Relaxed structures: Cd2HgZnS4

The Cd and Hg atoms of Cd2HgZnS4 were arranged in different patterns on the sites that they share. All patterns used one cell of 16 atoms with 6 of these sites, and the atoms and the lattice relaxed.

Cd2HgZnS4 (P3m1), P3m1 order with 20% unlike pairs, relaxed in PBEsol (Quantum ESPRESSO):
{"group": "P3m1", "cell": {"a": 4.037, "c": 13.318}, "sites": [["Cd", "1a", 0, 0, 0.9999], ["Cd", "1c", "2/3", "1/3", 0.2575], ["Hg", "1b", "1/3", "2/3", 0.7378], ["S", "1a", 0, 0, 0.3262], ["S", "1a", 0, 0, 0.8115], ["S", "1b", "1/3", "2/3", 0.548], ["S", "1c", "2/3", "1/3", 0.069], ["Zn", "1a", 0, 0, 0.5001]]}

Cd2HgZnS4 (P3m1), P3m1 order with 40% unlike pairs, relaxed in PBEsol (Quantum ESPRESSO):
{"group": "P3m1", "cell": {"a": 4.04, "c": 13.311}, "sites": [["Cd", "1b", "1/3", "2/3", 0.739], ["Cd", "1c", "2/3", "1/3", 0.2588], ["Hg", "1a", 0, 0, 0.9973], ["S", "1a", 0, 0, 0.3269], ["S", "1a", 0, 0, 0.8081], ["S", "1b", "1/3", "2/3", 0.5493], ["S", "1c", "2/3", "1/3", 0.0699], ["Zn", "1a", 0, 0, 0.5007]]}

Cd2HgZnS4 (P3m1), P3m1 order with 10% unlike pairs, relaxed in PBEsol (Quantum ESPRESSO):
{"group": "P3m1", "cell": {"a": 4.038, "c": 26.644}, "sites": [["Cd", "1a", 0, 0, 0.5008], ["Cd", "1b", "1/3", "2/3", 0.6298], ["Cd", "1c", "2/3", "1/3", 0.3721], ["Cd", "1c", "2/3", "1/3", 0.8698], ["Hg", "1a", 0, 0, 0.0006], ["Hg", "1b", "1/3", "2/3", 0.1319], ["S", "1a", 0, 0, 0.095], ["S", "1a", 0, 0, 0.3378], ["S", "1a", 0, 0, 0.595], ["S", "1a", 0, 0, 0.8356], ["S", "1b", "1/3", "2/3", 0.2269], ["S", "1b", "1/3", "2/3", 0.7245], ["S", "1c", "2/3", "1/3", 0.4663], ["S", "1c", "2/3", "1/3", 0.9642], ["Zn", "1a", 0, 0, 0.2509], ["Zn", "1a", 0, 0, 0.7488]]}
